Relaxed structures: Cu2S

The outermost plane of Cu on both faces of a (001) film of Cu2S was replaced by Li, Ag or Au. The film has 9 atoms in its cell. They relaxed, at the in-plane lattice that an earlier step gave it.

A (001) film of Cu2S, about 8 Å thick, relaxed in PBEsol (VASP):
9
Lattice="4.0355 0 0 0 4.0355 0 0 0 19.903" pbc="T T F"
Cu 1.617 0.006 6.74
S 3.638 3.73 7.265
Cu 0.265 1.695 8.173
Cu 2.323 0.377 9.127
S 1.651 2.384 9.951
Cu 3.658 1.713 10.776
Cu 2.341 3.771 11.73
S 0.305 0.398 12.638
Cu 4.03 2.419 13.163

A (001) film of Cu2S, about 8 Å thick, with Li for the outermost Cu, relaxed in PBEsol (VASP):
9
Lattice="4.0355 0 0 0 4.0355 0 0 0 19.4052" pbc="T T F"
Li 2.085 1.277 6.523
S 0.009 4.032 6.951
Cu 0.229 2.025 8.118
Cu 2.722 0.017 8.8
S 1.955 2.08 9.703
Cu 4.019 1.313 10.606
Cu 2.011 3.806 11.288
S 0.004 4.027 12.454
Li 2.758 1.951 12.882

A (001) film of Cu2S, about 8 Å thick, with Ag for the outermost Cu, relaxed in PBEsol (VASP):
9
Lattice="4.0355 0 0 0 4.0355 0 0 0 19.4052" pbc="T T F"
Ag 1.759 0.433 6.119
S 3.766 3.727 7.059
Cu 0.281 1.684 7.992
Cu 2.362 0.332 8.838
S 1.693 2.342 9.703
Cu 3.704 1.673 10.567
Cu 2.352 3.754 11.413
S 0.308 0.27 12.346
Ag 3.602 2.277 13.286

A (001) film of Cu2S, about 8 Å thick, with Au for the outermost Cu, relaxed in PBEsol (VASP):
9
Lattice="4.0355 0 0 0 4.0355 0 0 0 19.4052" pbc="T T F"
Au 1.666 0.078 6.216
S 3.678 3.693 7.061
Cu 0.246 1.661 7.957
Cu 2.296 0.394 8.881
S 1.626 2.41 9.703
Cu 3.641 1.739 10.524
Cu 2.374 3.79 11.448
S 0.343 0.357 12.345
Au 3.958 2.37 13.19
